Relaxed structures: PdNiIn2Bi

Superlattices of PdNiIn2Bi and PdCuIn2Bi were built with (0001) interfaces. Each has n planes of Ni and then n of Cu, and n was varied. Indices refer to the conventional cell of the ordered crystal (P3m1). Each stands free: its atoms and lattice relaxed, so the two kinds of layer share one in-plane lattice. The two pure crystals are given unstrained, in the same structure.

Pd2CuNiIn4Bi2 (P3m1), 1 + 1 superlattice, relaxed in PBEsol (VASP):
{"group": "P3m1", "cell": {"a": 4.47, "c": 11.925}, "sites": [["Bi", "1b", "1/3", "2/3", 0.175], ["Bi", "1b", "1/3", "2/3", 0.6697], ["Cu", "1a", 0, 0, 0.0701], ["In", "1a", 0, 0, 0.3404], ["In", "1a", 0, 0, 0.8264], ["In", "1c", "2/3", "1/3", 0.5029], ["In", "1c", "2/3", "1/3", 0.9929], ["Ni", "1a", 0, 0, 0.5767], ["Pd", "1b", "1/3", "2/3", 0.4246], ["Pd", "1b", "1/3", "2/3", 0.9214]]}

Pd2CuNiIn4Bi2 (P3m1), 2 + 2 superlattice, relaxed in r2SCAN (VASP):
{"group": "P3m1", "cell": {"a": 4.472, "c": 24.472}, "sites": [["Bi", "1b", "1/3", "2/3", 0.0843], ["Bi", "1b", "1/3", "2/3", 0.3408], ["Bi", "1b", "1/3", "2/3", 0.5869], ["Bi", "1b", "1/3", "2/3", 0.831], ["Cu", "1a", 0, 0, 0.0329], ["Cu", "1a", 0, 0, 0.2924], ["In", "1a", 0, 0, 0.1676], ["In", "1a", 0, 0, 0.4235], ["In", "1a", 0, 0, 0.6666], ["In", "1a", 0, 0, 0.9109], ["In", "1c", "2/3", "1/3", 0.2497], ["In", "1c", "2/3", "1/3", 0.5043], ["In", "1c", "2/3", "1/3", 0.7488], ["In", "1c", "2/3", "1/3", 0.994], ["Ni", "1a", 0, 0, 0.5421], ["Ni", "1a", 0, 0, 0.7837], ["Pd", "1b", "1/3", "2/3", 0.21], ["Pd", "1b", "1/3", "2/3", 0.4635], ["Pd", "1b", "1/3", "2/3", 0.7097], ["Pd", "1b", "1/3", "2/3", 0.9573]]}

Pd2CuNiIn4Bi2 (P3m1), 2 + 2 superlattice, relaxed in PBEsol (VASP):
{"group": "P3m1", "cell": {"a": 4.451, "c": 24.113}, "sites": [["Bi", "1b", "1/3", "2/3", 0.0852], ["Bi", "1b", "1/3", "2/3", 0.3407], ["Bi", "1b", "1/3", "2/3", 0.5871], ["Bi", "1b", "1/3", "2/3", 0.8321], ["Cu", "1a", 0, 0, 0.0314], ["Cu", "1a", 0, 0, 0.2896], ["In", "1a", 0, 0, 0.1672], ["In", "1a", 0, 0, 0.4226], ["In", "1a", 0, 0, 0.6665], ["In", "1a", 0, 0, 0.9109], ["In", "1c", "2/3", "1/3", 0.2497], ["In", "1c", "2/3", "1/3", 0.5042], ["In", "1c", "2/3", "1/3", 0.7492], ["In", "1c", "2/3", "1/3", 0.9946], ["Ni", "1a", 0, 0, 0.5397], ["Ni", "1a", 0, 0, 0.7833], ["Pd", "1b", "1/3", "2/3", 0.2117], ["Pd", "1b", "1/3", "2/3", 0.4644], ["Pd", "1b", "1/3", "2/3", 0.711], ["Pd", "1b", "1/3", "2/3", 0.9589]]}

PdCuIn2Bi (P3m1), relaxed in PBEsol (VASP):
{"group": "P3m1", "cell": {"a": 4.501, "c": 5.991}, "sites": [["Bi", "1b", "1/3", "2/3", 0.3503], ["Cu", "1a", 0, 0, 0.1521], ["In", "1a", 0, 0, 0.666], ["In", "1c", "2/3", "1/3", 0.989], ["Pd", "1b", "1/3", "2/3", 0.8427]]}
